HfNiP (Pnma)

The starting structure is Materials Project mp-1102032.

Method
VASP relaxed the atoms and the lattice in PBE, with PBE PAW potentials (P, Ni_pv, Hf_pv), a 520 eV cutoff, Gaussian smearing of 0.1 eV and 4×7×4 k-points along the computed cell's own vectors. The spins are collinear and spin–orbit coupling is left out, so no moment has an orbital part. An atom's moment is the part within a sphere round it, so the atoms' moments needn't add up to the cell's.

Computing times, on virtual CPUs of a shared Intel Xeon server
Method | k-points | Work | Runs | Total CPU time
PBE (VASP) | 4×7×4 | 1 cell of 12 atoms, relaxed | 6 | 3.6 h
A total includes any relaxation, mostly from another method's geometry, and further runs for band edges, spin states, other properties or references, whose cells and meshes can differ.

The PBE formation energy is against the pure elements, each relaxed by the same method, and has no fitted corrections. In a test on known compounds, such values lay typically 0.05 eV per atom from measured enthalpies, and over 0.18 in one case of ten. It doesn't show whether the crystal is stable against other compounds.

Structure
The crystal is orthorhombic, Pnma (No. 62), with a = 6.298 Å, b = 3.695 Å, c = 7.147 Å. These and the sites are of the conventional cell, and the computed one has 12 atoms.

Element | Site | Position | Spin moment in PBE (μB)
P | 4c | 0.2228, 3/4, 0.3871 | 0.00
Ni | 4c | 0.1546, 1/4, 0.5666 | 0.00
Hf | 4c | 0.0204, 1/4, 0.1827 | 0.00

Results
Net spin moment of the 12-atom cell: PBE gives 0.00 μB
Formation energy: PBE gives −1.070 eV/atom
Volume: PBE gives 13.86 Å³ per atom

In PBE the state given has no atom with a moment of 0.1 μB or more, and no gap or one of under 0.1 eV. Its spins started with sizes of 1.5 μB on Ni. The crystal was first relaxed from a start with parallel spins, and two other patterns of signs were then tried at that geometry. Both ended with much the same moments as the first. An order that wasn't tried may lie lower. The relaxation kept the symmetry of the atoms and their starting spins. Any distortions of under 0.02 Å were then averaged out.